Crystal record: Na6OSe2 (P-3m1)

Na6OSe2 was modelled from Cs6OTe2 (P-3m1) by replacing Cs by Na, then replacing Te by Se.

Method
Our DFT code relaxed the cell in r2SCAN, with our DFT code's soft PAW datasets, plane waves to 500 eV, Gaussian smearing of 0.02 eV. A copy was also relaxed with the hybrid HSE06 (our DFT code) and PBEsol (our DFT code).

Computing times, on virtual CPUs of a shared AMD EPYC server
Method | k-points | One run
r2SCAN (our DFT code) | 5×5×5 | 30 s on 1 CPU
PBEsol (our DFT code) | 5×5×5 | 23 s on 1 CPU
r2SCAN+D4 (our DFT code) | 5×5×5 | 16 s on 1 CPU
SCAN+rVV10 (VASP) | 5×5×5 | not given
DSH (VASP) | 3×3×3 | not given
HSE06 (our DFT code) | 4×4×4 | 52 s on 2 CPUs
One run is the wall time to compute the 9-atom cell from scratch, at fixed geometry with those k-points, plus any analysis of its bands, orbitals and charges, which differs between methods. One run of DSH (VASP) leaves out the run for its permittivity. Semilocal runs correct the energies, forces and stresses of HSE06 (our DFT code) for a coarse k-mesh, and a single run's time leaves them out.

A machine-learned potential finds that this structure, once disturbed, distorts and gains at least 9 meV per atom. The HSE06 k-mesh is coarse, which can put its gap about 0.05 eV off.

Structure
The crystal is trigonal (P-3m1). Its primitive cell in POSCAR format:
Na6OSe2
1.0
6.583 0 0
-3.2915 5.701 0
0 0 4.7845
O Se Na
1 2 6
Direct
0 0 0
0.3333 0.6667 0.7261
0.6667 0.3333 0.2739
0.1728 0.8272 0.2269
0.8272 0.1728 0.7731
0.1728 0.3455 0.2269
0.8272 0.6545 0.7731
0.6545 0.8272 0.2269
0.3455 0.1728 0.7731

Stability
At 0 K, r2SCAN finds it unstable, with imaginary vibration at the zone centre (down to 60i cm⁻¹).

Properties
Property | Method and value
Band gap (eV) | r2SCAN gives 2.10, HSE06 gives 2.49, PBEsol gives 1.42
Formation energy (eV/atom) | r2SCAN gives −1.247, HSE06 gives −1.137, PBEsol gives −1.065
Volume per atom (Å³) | r2SCAN gives 19.95, HSE06 gives 20.11, PBEsol gives 19.96
Mean static permittivity | r2SCAN gives 14.0, PBEsol gives 15.3
Bulk modulus (GPa) | HSE06 gives 31, PBEsol gives 31

In r2SCAN the gap is direct; the valence edge is mainly Se p and O p; the conduction edge is mainly Na s and Se s. The hybrid DSH in the program VASP disagrees on the band gap, giving 3.54 eV.